YGaO3 (Pm-3m)

YGaO3 was built from LaGaO3 (Pm-3m) by replacing La by Y.

How was it computed?
Structure relaxed by HSE06 in the program VASP. Also run on that structure: RPA@r2SCAN (VASP). Relaxed separately: r2SCAN (VASP).

Computing times, on virtual CPUs of a shared Intel Xeon server
Method | k-points | One run
HSE06 (VASP) | 4×4×4 | not given
r2SCAN (VASP) | 7×7×7 | not given
rSCAN (GPAW) | 7×7×7 | 45 s on 2 CPUs
DD-RSH-CAM (VASP) | 4×4×4 | not given
RPA@r2SCAN (VASP) | n/a | not given
HSE06+BSE (VASP) | 8×8×8 | not given
One run is the wall time to compute the 5-atom cell from scratch, at fixed geometry with those k-points, plus any analysis of its bands, orbitals and charges, which differs between methods. One run of DD-RSH-CAM (VASP) leaves out the run for its permittivity. Semilocal runs correct the energies, forces and stresses of HSE06 (VASP) for a coarse k-mesh, and a single run's time leaves them out. The time of a method with +BSE in its name includes its semilocal bands and screening, but not the run whose gap it borrows. The RPA's time for a cell covers about twenty starts of its program, on the primitive cell and several k-meshes, which count as one run.

A machine-learned potential finds that this structure, once disturbed, distorts and gains at least 287 meV per atom. The RPA's numerical error is about 5 meV per atom in a crystal with a clear gap and 15 in one without, or at times three times that, so it doesn't resolve smaller differences. The HSE06 k-mesh is coarse, which can put its gap about 0.05 eV off.

Where are the atoms?
The crystal is cubic, Pm-3m (No. 221), with a = 3.793 Å. Its sites are O 3c (0, 1/2, 1/2); Ga 1b (1/2, 1/2, 1/2); Y 1a (0, 0, 0). Ga has 6 O at 1.90 Å.

What does the calculation predict?
Property | HSE06 | r2SCAN | RPA@r2SCAN
Band gap (eV) | 4.29 | 3.30 | n/a
Formation energy (eV/atom) | −2.612 | −2.778 | −2.776
Volume per atom (Å³) | 10.91 | 10.98 | n/a
Harmonic-mean electron mass (m_e) | 0.485 | 0.510 | n/a
Harmonic-mean hole mass (m_e) | 0.78 | 0.82 | n/a

In HSE06 the gap is indirect; the valence edge is mainly O p; the conduction edge is mainly Y d. Excitons were added by the Bethe-Salpeter equation (HSE06+BSE, in VASP), on PBEsol bands moved rigidly to the gap of HSE06. The equation's k-mesh and limited bands can put its refractive index 5% off, or 10% near the absorption edge. HSE06's gap is often 1 to 3 eV too narrow in a wide-gap crystal, and about 1 eV in a thin film, which puts the excitons too low by as much, and an index up to 15% too high. In HSE06+BSE, the mean refractive index at 589 nm is 2.26.

What has been measured?
A sample of this composition has been made, with a cell that fits P63cm (Geller et al., 1975).

What is known of its stability?
At 0 K, PBEsol in the program VASP finds it unstable, with imaginary vibration at the zone centre (down to 165i cm⁻¹).